Relaxed structures: Ba2Ir3O9

In Ba2Ir3O9, one Ir atom in 6 was replaced by Ru or Sb. All runs used one cell of 28 atoms, in which the atoms and the lattice relaxed.

Ba2Ir3O9 (I23), relaxed in r2SCAN+D3(BJ):
{"group": "I23", "cell": {"a": 9.413}, "sites": [["Ba", "8c", 0.1878, 0.1878, 0.8122], ["Ir", "12e", 0, 0.1563, 0.5], ["O", "12d", 0, 0, 0.3574], ["O", "24f", 0.0155, 0.2943, 0.3436]]}

Ru substituting for Ir in Ba2Ir3O9 (I23), 1 in 6, relaxed in r2SCAN:
28
Lattice="-4.7149 4.7212 4.7097 4.7149 -4.7212 4.7097 4.7298 4.736 -4.7097" pbc="T T T"
Ba 2.94 6.525 -2.923
Ba 1.792 1.791 -1.777
O 4.616 1.922 -1.407
O 2.781 6.211 -0.145
O 3.364 0.017 -0.007
Ir 4.732 3.263 0.004
Ir 1.483 4.731 -0.01
O 2.787 3.253 0.145
Ir 4.722 0.007 1.445
O 4.874 1.957 1.47
Ba 1.789 -1.789 1.787
O -1.412 4.604 1.918
O 1.427 4.853 1.918
O 6.182 -0.13 2.764
O 3.262 0.145 2.764
Ba 2.938 2.945 2.932
Ru 0.007 4.729 3.241
O 0.114 2.814 3.303
O 0 0 3.367
O 1.949 -1.475 4.565
O 4.725 -1.334 4.69
Ir 3.247 0.005 4.7
O 4.72 1.349 4.69
Ir -0.002 1.473 4.714
O 1.365 4.719 4.703
O 1.943 1.483 4.854
O 0 0 6.051
O -0.144 2.779 6.18

Ru substituting for Ir in Ba2Ir3O9 (I23), 1 in 6, relaxed in PBEsol:
28
Lattice="-4.6896 4.7073 4.667 4.6896 -4.7073 4.667 4.7035 4.7212 -4.667" pbc="T T T"
Ba 1.799 1.802 -1.774
O 4.589 1.925 -1.396
O 2.759 6.189 -0.142
O 3.304 0.015 -0.008
Ir 4.706 3.263 0.004
Ir 1.464 4.716 -0.009
O 2.764 3.244 0.143
Ir 4.697 0.007 1.409
O 4.849 1.959 1.46
Ba 7.599 1.814 1.783
O -1.407 4.592 1.917
O 1.421 4.837 1.917
O 6.155 -0.13 2.722
O 3.239 0.144 2.722
Ba 2.904 2.919 2.893
Ru 0.007 4.714 3.238
O 0 0 3.313
O 0.115 2.796 3.271
O 1.945 -1.468 4.525
O 4.699 -1.346 4.645
O 4.694 1.36 4.645
Ir 3.239 0.005 4.658
Ir -0.002 1.458 4.671
O 1.399 4.706 4.659
O 1.939 1.477 4.81
O 0 0 6.019
O -0.145 2.763 6.127
Ba -2.895 2.907 6.45

Ru substituting for Ir in Ba2Ir3O9 (I23), 1 in 6, relaxed in r2SCAN+D3(BJ):
28
Lattice="-4.6971 4.705 4.6883 4.6971 -4.705 4.6883 4.7112 4.7191 -4.6883" pbc="T T T"
Ba 1.768 1.768 -1.753
O 4.593 1.917 -1.402
O 2.766 6.193 -0.152
O 3.333 0.016 -0.006
Ir 4.714 3.253 0.004
Ir 1.476 4.714 -0.011
O 2.773 3.236 0.151
Ir 4.704 0.007 1.434
O 4.863 1.954 1.469
Ba 1.766 -1.767 1.76
Ba 7.643 1.781 1.76
O -1.412 4.581 1.914
O 1.427 4.843 1.914
O 6.164 -0.137 2.746
O 3.245 0.151 2.746
Ba 2.943 2.951 2.936
Ru 0.007 4.712 3.23
O 0 0 3.337
O 0.119 2.802 3.286
O 1.945 -1.474 4.536
O 4.707 -1.342 4.669
Ir 3.235 0.005 4.678
O 4.702 1.356 4.669
Ir -0.003 1.466 4.693
O 1.378 4.703 4.682
O 1.939 1.483 4.839
O 0 0 6.038
O -0.152 2.765 6.158

Ru substituting for Ir in Ba2Ir3O9 (I23), 1 in 6, relaxed in HSE03:
28
Lattice="-4.7017 4.6599 4.7008 4.7017 -4.6599 4.7008 4.7416 4.6996 -4.7008" pbc="T T T"
O 4.658 1.85 -1.357
O 2.789 6.173 -0.156
O 3.392 0.047 -0.005
Ir 4.745 3.243 -0.003
O 0.028 3.381 -0.009
Ir 1.503 4.686 -0.023
O 2.801 3.21 0.12
Ir 4.722 0.02 1.451
O 4.884 1.952 1.486
Ba 1.812 -1.754 1.792
Ba 7.632 1.793 1.792
O -1.456 4.534 1.91
O 1.496 4.825 1.91
O 6.199 -0.126 2.759
O 3.244 0.166 2.759
Ba 2.974 2.95 2.928
Ru 0.02 4.68 3.203
O 0 0 3.342
O 0.084 2.85 3.344
O 1.953 -1.473 4.545
Ir 3.239 0.014 4.677
O 4.714 1.319 4.692
Ir -0.003 1.456 4.698
O 1.35 4.653 4.696
O 1.941 1.49 4.821
O 0 0 6.025
O -0.142 2.747 6.187
Ba 1.768 1.749 7.629

Ru substituting for Ir in Ba2Ir3O9 (I23), 1 in 6, relaxed in HSE06:
28
Lattice="-4.6957 4.6567 4.6984 4.6957 -4.6567 4.6984 4.7352 4.696 -4.6984" pbc="T T T"
O 4.652 1.842 -1.355
O 2.784 6.169 -0.156
O 3.388 0.048 -0.007
Ir 4.739 3.24 -0.002
O 0.03 3.377 -0.009
Ir 1.501 4.683 -0.025
O 2.799 3.205 0.119
Ir 4.715 0.02 1.452
O 4.881 1.95 1.49
Ba 1.807 -1.749 1.789
Ba 7.624 1.788 1.789
O -1.459 4.527 1.911
O 1.499 4.825 1.911
O 6.198 -0.132 2.755
O 3.232 0.172 2.755
Ba 2.975 2.95 2.928
Ru 0.02 4.676 3.199
O 0 0 3.34
O 0.083 2.854 3.343
O 1.951 -1.473 4.542
Ir 3.234 0.013 4.674
O 4.705 1.319 4.69
Ir -0.004 1.456 4.696
O 1.347 4.648 4.692
O 1.937 1.491 4.817
O 0 0 6.021
O -0.146 2.746 6.188
Ba 1.76 1.746 7.627

Sb substituting for Ir in Ba2Ir3O9 (I23), 1 in 6, relaxed in r2SCAN:
28
Lattice="-4.6986 4.7597 4.754 4.6986 -4.7597 4.754 4.6985 4.7595 -4.754" pbc="T T T"
O 4.517 1.989 -1.542
O 2.776 6.22 -0.128
O 3.35 0.03 0.019
Ir 4.7 3.274 0.013
O 0.006 3.409 -0.002
Ir 1.464 4.762 -0.024
O 2.777 3.306 0.13
Ir 4.699 0 1.507
O 4.865 1.945 1.495
Ba 7.632 1.774 1.765
O -1.514 4.569 1.995
O 1.514 4.95 1.995
O 6.184 -0.153 2.799
O 3.213 0.153 2.799
Ba 6.442 -2.934 2.956
Ba 2.955 2.934 2.956
O 0.181 2.77 3.212
Sb 0 4.76 3.269
O 0 0 3.466
O 1.922 -1.461 4.626
Ir 3.235 -0.002 4.73
O 4.693 1.35 4.752
Ir -0.001 1.486 4.767
O 1.349 4.729 4.773
O 1.922 1.454 4.884
O 0 0 6.08
O -0.167 2.814 6.249
Ba -2.934 2.986 6.519

Sb substituting for Ir in Ba2Ir3O9 (I23), 1 in 6, relaxed in PBEsol:
28
Lattice="-4.6803 4.738 4.7357 4.6803 -4.738 4.7357 4.6832 4.7406 -4.7357" pbc="T T T"
O 4.497 2.003 -1.554
O 2.762 6.203 -0.129
O 3.329 0.036 0.034
Ir 4.684 3.261 0.011
O 0.008 3.39 0.004
Ir 1.46 4.744 -0.019
O 2.762 3.288 0.13
Ir 4.682 0.001 1.505
O 4.848 1.942 1.492
Ba 7.581 1.781 1.773
O -1.535 4.544 1.989
O 1.538 4.935 1.989
O 6.167 -0.152 2.788
O 3.196 0.155 2.788
Ba 6.435 -2.893 2.925
Ba 2.929 2.896 2.925
O 0.187 2.737 3.182
Sb 0.001 4.739 3.255
O 0 0 3.446
O 1.921 -1.463 4.607
Ir 3.223 -0.003 4.717
O 4.675 1.351 4.74
Ir -0.001 1.48 4.746
O 1.355 4.704 4.769
O 1.921 1.453 4.865
O 0 0 6.058
O -0.165 2.798 6.227
Ba -2.898 2.96 6.509

Sb substituting for Ir in Ba2Ir3O9 (I23), 1 in 6, relaxed in r2SCAN+D3(BJ):
28
Lattice="-4.6804 4.7363 4.7367 4.6804 -4.7363 4.7367 4.6819 4.7376 -4.7367" pbc="T T T"
O 4.491 1.984 -1.545
O 2.763 6.198 -0.134
O 3.33 0.033 0.019
Ir 4.683 3.257 0.012
O 0.006 3.38 0
Ir 1.459 4.739 -0.022
O 2.764 3.284 0.137
Ir 4.681 0.001 1.504
O 4.856 1.94 1.495
Ba 7.622 1.748 1.743
O -1.513 4.536 1.99
O 1.514 4.938 1.99
O 6.166 -0.16 2.788
O 3.196 0.161 2.788
Ba 6.401 -2.937 2.961
Ba 2.962 2.938 2.961
O 0.191 2.754 3.192
Sb 0.001 4.737 3.257
O 0 0 3.44
O 1.919 -1.461 4.603
Ir 3.223 -0.002 4.715
O 4.675 1.358 4.736
Ir -0.001 1.481 4.749
O 1.352 4.705 4.755
O 1.918 1.454 4.874
O 0 0 6.067
O -0.175 2.798 6.232
Ba -2.94 2.99 6.48

Sb substituting for Ir in Ba2Ir3O9 (I23), 1 in 6, relaxed in HSE03:
28
Lattice="-4.6797 4.7547 4.7376 4.6797 -4.7547 4.7376 4.6785 4.7534 -4.7376" pbc="T T T"
O 4.514 1.986 -1.519
O 2.768 6.211 -0.119
O 3.337 0.025 0.016
Ir 4.681 3.275 0.017
O 0.008 3.414 -0.008
Ir 1.456 4.754 -0.031
O 2.77 3.295 0.126
Ir 4.679 -0.001 1.494
O 4.836 1.944 1.494
Ba 7.59 1.785 1.758
O -1.499 4.579 1.976
O 1.498 4.929 1.976
O 6.157 -0.141 2.79
O 3.201 0.139 2.79
Ba 6.427 -2.919 2.947
Ba 2.931 2.918 2.947
O 0.164 2.767 3.219
Sb -0.001 4.754 3.261
O 0 0 3.476
O 1.911 -1.458 4.618
Ir 3.223 -0.001 4.707
O 4.67 1.339 4.729
Ir -0.002 1.479 4.754
O 1.342 4.728 4.753
O 1.909 1.459 4.864
O 0 0 6.04
O -0.157 2.81 6.232
Ba -2.911 2.968 6.496

Sb substituting for Ir in Ba2Ir3O9 (I23), 1 in 6, relaxed in HSE06:
28
Lattice="-4.678 4.7534 4.7323 4.678 -4.7534 4.7323 4.6761 4.7513 -4.7323" pbc="T T T"
O 4.515 1.986 -1.515
O 2.766 6.21 -0.121
O 3.334 0.024 0.014
Ir 4.679 3.274 0.018
Ir 1.455 4.752 -0.033
O 2.769 3.289 0.13
Ir 4.677 -0.001 1.493
O 4.833 1.944 1.493
Ba 7.585 1.785 1.753
O -1.497 4.579 1.972
O 1.495 4.926 1.972
O 6.156 -0.141 2.787
O 3.198 0.139 2.787
Ba 6.427 -2.918 2.947
Ba 2.927 2.916 2.947
O 0.161 2.766 3.218
Sb -0.001 4.752 3.258
O 0 0 3.475
O 1.91 -1.459 4.611
O 4.687 -1.339 4.722
Ir 3.221 0 4.7
O 4.667 1.337 4.722
Ir -0.003 1.477 4.75
O 1.342 4.728 4.746
O 1.907 1.462 4.862
O 0 0 6.029
O -0.157 2.808 6.225
Ba -2.909 2.966 6.486
